Relaxed structures: Ir3Pt

The amount of Au in Ir3Pt was varied, by putting it in place of one Pt atom in cells of 32 and 16 atoms. In each cell the atoms and the lattice relaxed.

Au substituting for Pt in Ir3Pt (Pmmn), 12.5% Au, relaxed in PBEsol (VASP):
{"group": "Fmm2", "cell": {"a": 7.697, "b": 10.924, "c": 21.857}, "sites": [["Au", "4a", 0, 0, 0.0307], ["Ir", "4a", 0, 0, 0.1565], ["Ir", "4a", 0, 0, 0.2831], ["Ir", "4a", 0, 0, 0.405], ["Ir", "4a", 0, 0, 0.6559], ["Ir", "4a", 0, 0, 0.7824], ["Ir", "4a", 0, 0, 0.9041], ["Ir", "8c", 0, 0.2491, 0.1555], ["Ir", "8c", 0, 0.2493, 0.9051], ["Ir", "8c", 0, 0.2499, 0.2828], ["Ir", "16e", 0.2478, 0.1259, 0.4666], ["Ir", "16e", 0.2479, 0.1258, 0.5952], ["Ir", "16e", 0.2499, 0.1252, 0.8446], ["Pt", "4a", 0, 0, 0.531], ["Pt", "8c", 0, 0.2493, 0.531], ["Pt", "16e", 0.2499, 0.1252, 0.2192]]}

Au substituting for Pt in Ir3Pt (Pmmn), 25% Au, relaxed in PBEsol (VASP):
16
Lattice="-2.7377 3.8476 0 -2.7377 -3.8476 0 2.7377 0 10.9454" pbc="T T T"
Ir -1.369 -1.924 0.625
Ir -1.369 1.924 0.658
Ir -2.738 0 1.994
Ir 0 0 1.994
Au -1.369 -1.924 3.409
Pt -1.369 1.924 3.412
Ir -2.738 0 4.835
Ir 0 0 4.835
Ir -1.369 1.924 6.145
Ir -1.369 -1.924 6.169
Pt -2.738 0 7.54
Pt 0 0 7.54
Ir -1.369 -1.924 8.933
Ir -1.369 1.924 8.915
Ir -2.738 0 10.278
Ir 0 0 10.278
